Relaxed structures: La8Ge5Sb

One point defect at a time was put into La8Ge5Sb: Ge vacancy (site 2 of 2); La vacancy (3-fold site). The perfect cell has 28 atoms. Its lattice was held, and the atoms relaxed.

La8Ge5Sb (I-4), relaxed in r2SCAN (our DFT code):
{"group": "I-4", "cell": {"a": 9.473, "c": 9.412}, "sites": [["Ge", "2a", 0, 0, 0], ["Ge", "8g", 0.1268, 0.2494, 0.6244], ["La", "8g", 0.0649, 0.3131, 0.9376], ["La", "8g", 0.0688, 0.1736, 0.3119], ["Sb", "2c", 0, 0.5, 0.25]]}

La8Ge5Sb (I-4), relaxed in PBEsol (our DFT code):
{"group": "I-4", "cell": {"a": 9.296, "c": 9.258}, "sites": [["Ge", "2a", 0, 0, 0], ["Ge", "8g", 0.1273, 0.2499, 0.6235], ["La", "8g", 0.069, 0.3164, 0.9402], ["La", "8g", 0.0713, 0.1713, 0.3084], ["Sb", "2c", 0, 0.5, 0.25]]}

La8Ge5Sb (I-4), relaxed in rev-vdW-DF2 (CP2K):
{"group": "I-4", "cell": {"a": 9.493, "c": 9.43}, "sites": [["Ge", "2a", 0, 0, 0], ["Ge", "8g", 0.1271, 0.2494, 0.6241], ["La", "8g", 0.0658, 0.3145, 0.939], ["La", "8g", 0.0699, 0.1745, 0.3105], ["Sb", "2c", 0, 0.5, 0.25]]}

A neutral Ge vacancy (site 2 of 2) in La8Ge5Sb (I-4), 28-atom cell, relaxed in r2SCAN (our DFT code):
27
Lattice="0 0 9.4124 -9.4727 0 0 0 -9.4727 0" pbc="T T T"
Ge -9.433 -0.076 0.005
La -8.881 -6.602 0.512
La -0.699 -3.015 0.576
Ge -2.367 -5.982 1.178
La -5.356 -6.478 1.839
La -4.023 -3.188 1.793
Sb -4.783 -0.089 2.346
La -1.68 -8.857 2.934
La -7.913 -0.522 2.959
Ge -8.271 -7.017 3.491
Ge -1.17 -2.396 3.514
La -1.754 -5.379 4.12
La -7.713 -4.036 4.14
Ge -4.775 -4.707 4.682
La -5.368 -7.675 5.319
La -4.119 -1.752 5.297
Ge -2.375 -8.267 5.89
Ge -7.102 -1.173 5.867
La -8.82 -7.798 6.432
La -0.626 -1.62 6.482
Sb -9.438 -4.709 7.079
La -6.335 -4.02 7.604
La -3.092 -5.418 7.66
Ge -5.962 -7.031 8.274
Ge -3.556 -2.402 8.275
La -6.443 -0.513 8.782
La -2.933 -8.894 8.857

A neutral Ge vacancy (site 2 of 2) in La8Ge5Sb (I-4), 28-atom cell, relaxed in PBEsol (our DFT code):
27
Lattice="0 0 9.2583 -9.296 0 0 0 -9.296 0" pbc="T T T"
Ge -9.254 -0.078 0.001
La -8.684 -6.455 0.473
La -0.698 -2.991 0.548
Ge -2.321 -5.873 1.148
La -5.277 -6.337 1.841
La -3.924 -3.142 1.798
Sb -4.7 -0.088 2.314
La -1.629 -8.656 2.851
La -7.789 -0.534 2.888
Ge -8.12 -6.882 3.437
Ge -1.174 -2.346 3.46
La -1.702 -5.308 4.077
La -7.593 -3.92 4.077
Ge -4.687 -4.624 4.628
La -5.304 -7.566 5.202
La -4.004 -1.695 5.194
Ge -2.333 -8.111 5.784
Ge -6.968 -1.157 5.765
La -8.632 -7.678 6.369
La -0.647 -1.577 6.404
Sb -9.259 -4.624 6.94
La -3.045 -5.331 7.496
La -6.203 -3.923 7.454
Ge -5.845 -6.904 8.15
Ge -3.467 -2.352 8.152
La -2.915 -8.684 8.734
La -6.292 -0.547 8.66

A neutral Ge vacancy (site 2 of 2) in La8Ge5Sb (I-4), 28-atom cell, relaxed in rev-vdW-DF2 (CP2K):
27
Lattice="0 0 9.4296 -9.4928 0 0 0 -9.4928 0" pbc="T T T"
Ge -9.448 -0.082 0.005
La -8.898 -6.604 0.496
La -0.648 -3.048 0.58
Ge -2.379 -5.997 1.177
La -4.054 -3.185 1.797
La -5.383 -6.493 1.856
Sb -4.795 -0.088 2.353
La -1.702 -8.85 2.927
La -7.919 -0.543 2.95
Ge -8.289 -7.035 3.495
Ge -1.201 -2.387 3.523
La -1.752 -5.386 4.142
La -7.731 -4.032 4.123
Ge -4.781 -4.725 4.715
La -5.383 -7.711 5.32
La -4.118 -1.752 5.295
Ge -2.377 -8.287 5.896
Ge -7.121 -1.177 5.874
La -8.828 -7.814 6.454
La -0.647 -1.641 6.508
Sb -9.458 -4.726 7.07
La -6.374 -4.008 7.648
La -3.085 -5.428 7.653
Ge -5.975 -7.04 8.296
Ge -3.538 -2.403 8.291
La -6.44 -0.527 8.81
La -2.949 -8.898 8.881

A neutral La vacancy (3-fold site) in La8Ge5Sb (I-4), 28-atom cell, relaxed in r2SCAN (our DFT code):
27
Lattice="0 0 9.4124 -9.4727 0 0 0 -9.4727 0" pbc="T T T"
Ge -9.254 -0.041 0.028
La -8.798 -6.522 0.587
La -0.576 -2.999 0.645
Ge -7.082 -3.573 1.204
Ge -2.306 -5.817 1.328
La -4.06 -3.096 1.719
La -5.364 -6.403 1.758
Sb -4.847 -0.032 2.407
La -1.779 -8.827 2.584
La -7.91 -0.624 2.949
Ge -8.223 -7.072 3.533
Ge -1.228 -2.307 3.584
La -7.757 -4.085 4.147
La -1.824 -5.316 4.256
Ge -4.808 -4.747 4.621
La -4.163 -1.822 5.248
La -5.33 -7.693 5.266
Ge -2.31 -8.263 5.653
Ge -7.142 -1.171 5.9
La -8.782 -7.776 6.436
La -0.871 -1.473 6.689
Sb -0.039 -4.684 7.101
La -6.38 -3.996 7.646
La -3.001 -5.863 7.812
Ge -6.057 -6.972 8.195
Ge -3.541 -2.655 8.165
La -6.193 -0.497 8.758

A neutral La vacancy (3-fold site) in La8Ge5Sb (I-4), 28-atom cell, relaxed in PBEsol (our DFT code):
27
Lattice="0 0 9.2583 -9.296 0 0 0 -9.296 0" pbc="T T T"
Ge -9.068 -0.034 0.007
La -8.585 -6.362 0.572
La -0.608 -2.971 0.624
Ge -6.957 -3.475 1.177
Ge -2.246 -5.714 1.314
La -3.98 -3.072 1.73
La -5.282 -6.248 1.752
Sb -4.763 -0.028 2.356
La -1.731 -8.653 2.485
La -7.793 -0.624 2.88
Ge -8.087 -6.929 3.488
Ge -1.225 -2.269 3.54
La -7.652 -3.966 4.108
La -1.769 -5.241 4.227
Ge -4.725 -4.653 4.567
La -5.272 -7.567 5.145
La -4.057 -1.749 5.135
Ge -2.275 -8.126 5.528
Ge -7.015 -1.152 5.794
La -8.599 -7.653 6.368
La -0.859 -1.429 6.598
Sb -0.039 -4.593 7
La -6.245 -3.901 7.492
La -2.95 -5.807 7.675
Ge -3.452 -2.613 8.039
Ge -5.941 -6.846 8.059
La -6.027 -0.516 8.623

A neutral La vacancy (3-fold site) in La8Ge5Sb (I-4), 28-atom cell, relaxed in rev-vdW-DF2 (CP2K):
27
Lattice="0 0 9.4296 -9.4928 0 0 0 -9.4928 0" pbc="T T T"
La -8.808 -6.51 0.578
La -0.577 -3.015 0.643
Ge -7.091 -3.55 1.207
Ge -2.305 -5.838 1.341
La -4.061 -3.102 1.742
La -5.379 -6.412 1.775
Sb -4.864 -0.031 2.4
La -1.797 -8.844 2.555
La -7.932 -0.616 2.94
Ge -8.266 -7.078 3.538
Ge -1.239 -2.315 3.599
La -7.796 -4.08 4.172
La -1.827 -5.338 4.291
Ge -4.827 -4.765 4.659
La -4.179 -1.816 5.237
La -5.36 -7.732 5.265
Ge -2.321 -8.304 5.665
Ge -7.171 -1.184 5.906
La -8.795 -7.779 6.458
La -0.838 -1.503 6.672
Sb -0.035 -4.69 7.123
La -6.384 -4.005 7.66
La -3.003 -5.897 7.831
Ge -6.057 -6.993 8.216
Ge -3.521 -2.638 8.185
La -6.178 -0.502 8.779
Ge -9.29 -0.029 9.427
